Relaxed structures: Cd2ZnS3

Biaxial strain was applied to Cd2ZnS3 in the (001) plane. Positive strain is tensile. Indices refer to the conventional cell of the ordered crystal (I-4m2). The atoms and the rest of the lattice relaxed, so that the only stress is the imposed one.

Cd2ZnS3 (I-4m2), -3% biaxial strain in the (001) plane, relaxed in PBE (GPAW):
{"group": "I-4m2", "cell": {"a": 3.931, "c": 18.086}, "sites": [["Cd", "4e", 0, 0, 0.1617], ["S", "2d", 0, 0.5, 0.75], ["S", "4f", 0, 0.5, 0.0729], ["Zn", "2b", 0, 0, 0.5]]}

Cd2ZnS3 (I-4m2), -1.5% biaxial strain in the (001) plane, relaxed in PBE (GPAW):
{"group": "I-4m2", "cell": {"a": 3.991, "c": 17.76}, "sites": [["Cd", "4e", 0, 0, 0.1616], ["S", "2d", 0, 0.5, 0.75], ["S", "4f", 0, 0.5, 0.0728], ["Zn", "2b", 0, 0, 0.5]]}

Cd2ZnS3 (I-4m2), +1.5% biaxial strain in the (001) plane, relaxed in PBE (GPAW):
{"group": "I-4m2", "cell": {"a": 4.113, "c": 17.082}, "sites": [["Cd", "4e", 0, 0, 0.1614], ["S", "2d", 0, 0.5, 0.75], ["S", "4f", 0, 0.5, 0.0725], ["Zn", "2b", 0, 0, 0.5]]}

Cd2ZnS3 (I-4m2), +3% biaxial strain in the (001) plane, relaxed in PBE (GPAW):
{"group": "I-4m2", "cell": {"a": 4.174, "c": 16.727}, "sites": [["Cd", "4e", 0, 0, 0.1613], ["S", "2d", 0, 0.5, 0.75], ["S", "4f", 0, 0.5, 0.0724], ["Zn", "2b", 0, 0, 0.5]]}

Cd2ZnS3 (I-4m2), +3% biaxial strain in the (001) plane, other dimensions held, relaxed in PBE (GPAW):
{"group": "I-4m2", "cell": {"a": 4.174, "c": 17.426}, "sites": [["Cd", "4e", 0, 0, 0.1616], ["S", "2d", 0, 0.5, 0.75], ["S", "4f", 0, 0.5, 0.0728], ["Zn", "2b", 0, 0, 0.5]]}
